Relaxed structures: Ag5CuSn2

A uniaxial stress strained Ag5CuSn2 along [001]. Positive strain is tensile. Indices refer to the conventional cell of the ordered crystal (Pm). The atoms and the rest of the lattice relaxed, so that the only stress is the imposed one.

Ag5CuSn2 (Pm), -1% uniaxial strain along [001], relaxed in PBEsol (VASP):
{"group": "Pm", "cell": {"a": 5.068, "b": 4.718, "c": 5.831, "beta": 90.38}, "sites": [["Ag", "1a", 0.1652, 0, 0.2512], ["Ag", "1a", 0.6768, 0, 0.5018], ["Ag", "1b", 0.3237, 0.5, 0.9991], ["Ag", "1b", 0.831, 0.5, 0.2486], ["Ag", "1b", 0.8461, 0.5, 0.751], ["Cu", "1a", 0.1629, 0, 0.7488], ["Sn", "1a", 0.6667, 0, 0.9911], ["Sn", "1b", 0.3275, 0.5, 0.5085]]}

Ag5CuSn2 (Pm), -0.5% uniaxial strain along [001], relaxed in PBEsol (VASP):
{"group": "Pm", "cell": {"a": 5.058, "b": 4.712, "c": 5.86, "beta": 90.36}, "sites": [["Ag", "1a", 0.1658, 0, 0.2512], ["Ag", "1a", 0.6768, 0, 0.5021], ["Ag", "1b", 0.3237, 0.5, 0.9987], ["Ag", "1b", 0.8306, 0.5, 0.2486], ["Ag", "1b", 0.8457, 0.5, 0.751], ["Cu", "1a", 0.1631, 0, 0.7489], ["Sn", "1a", 0.6676, 0, 0.9909], ["Sn", "1b", 0.3268, 0.5, 0.5086]]}

Ag5CuSn2 (Pm), +0.5% uniaxial strain along [001], relaxed in PBEsol (VASP):
{"group": "Pm", "cell": {"a": 5.036, "b": 4.697, "c": 5.919, "beta": 90.32}, "sites": [["Ag", "1a", 0.1669, 0, 0.2511], ["Ag", "1a", 0.6768, 0, 0.5028], ["Ag", "1b", 0.3236, 0.5, 0.9979], ["Ag", "1b", 0.8297, 0.5, 0.2486], ["Ag", "1b", 0.8451, 0.5, 0.7511], ["Cu", "1a", 0.1632, 0, 0.7491], ["Sn", "1a", 0.6693, 0, 0.9907], ["Sn", "1b", 0.3254, 0.5, 0.5088]]}

Ag5CuSn2 (Pm), +1% uniaxial strain along [001], relaxed in PBEsol (VASP):
{"group": "Pm", "cell": {"a": 5.022, "b": 4.694, "c": 5.949, "beta": 90.3}, "sites": [["Ag", "1a", 0.1678, 0, 0.2509], ["Ag", "1a", 0.677, 0, 0.5032], ["Ag", "1b", 0.3232, 0.5, 0.9975], ["Ag", "1b", 0.8288, 0.5, 0.2487], ["Ag", "1b", 0.8442, 0.5, 0.7511], ["Cu", "1a", 0.1642, 0, 0.7492], ["Sn", "1a", 0.6705, 0, 0.9905], ["Sn", "1b", 0.3243, 0.5, 0.5089]]}

Ag5CuSn2 (Pm), +1% uniaxial strain along [001], other dimensions held, relaxed in PBEsol (VASP):
{"group": "Pm", "cell": {"a": 5.047, "b": 4.705, "c": 5.949, "beta": 90.36}, "sites": [["Ag", "1a", 0.1673, 0, 0.2512], ["Ag", "1a", 0.6774, 0, 0.5029], ["Ag", "1b", 0.3232, 0.5, 0.9978], ["Ag", "1b", 0.8294, 0.5, 0.2484], ["Ag", "1b", 0.845, 0.5, 0.751], ["Cu", "1a", 0.1631, 0, 0.7493], ["Sn", "1a", 0.6695, 0, 0.9904], ["Sn", "1b", 0.325, 0.5, 0.509]]}
